Relaxed structures: YScTa2O8

In YScTa2O8, every Y atom was replaced by Al or La. Each began in the structure of YScTa2O8, and the atoms and the lattice relaxed within its symmetry.

LaScTa2O8 (P2), relaxed in PBEsol (VASP):
{"group": "P2", "cell": {"a": 5.094, "b": 5.672, "c": 5.268, "beta": 94.7}, "sites": [["La", "1c", 0.5, 0.7219, 0], ["O", "2e", 0.1892, 0.9154, 0.2126], ["O", "2e", 0.2378, 0.0926, 0.7163], ["O", "2e", 0.256, 0.5966, 0.6231], ["O", "2e", 0.2587, 0.3811, 0.1647], ["Sc", "1d", 0.5, 0.3038, 0.5], ["Ta", "1a", 0, 0.184, 0], ["Ta", "1b", 0, 0.8191, 0.5]]}

LaScTa2O8 (P2), held on the lattice of YScTa2O8, relaxed in PBEsol (VASP):
{"group": "P2", "cell": {"a": 4.961, "b": 5.651, "c": 5.178, "beta": 93.41}, "sites": [["La", "1c", 0.5, 0.7215, 0], ["O", "2e", 0.1977, 0.926, 0.2188], ["O", "2e", 0.2463, 0.0868, 0.721], ["O", "2e", 0.2526, 0.5889, 0.6293], ["O", "2e", 0.2559, 0.388, 0.1695], ["Sc", "1d", 0.5, 0.2966, 0.5], ["Ta", "1a", 0, 0.1897, 0], ["Ta", "1b", 0, 0.8131, 0.5]]}
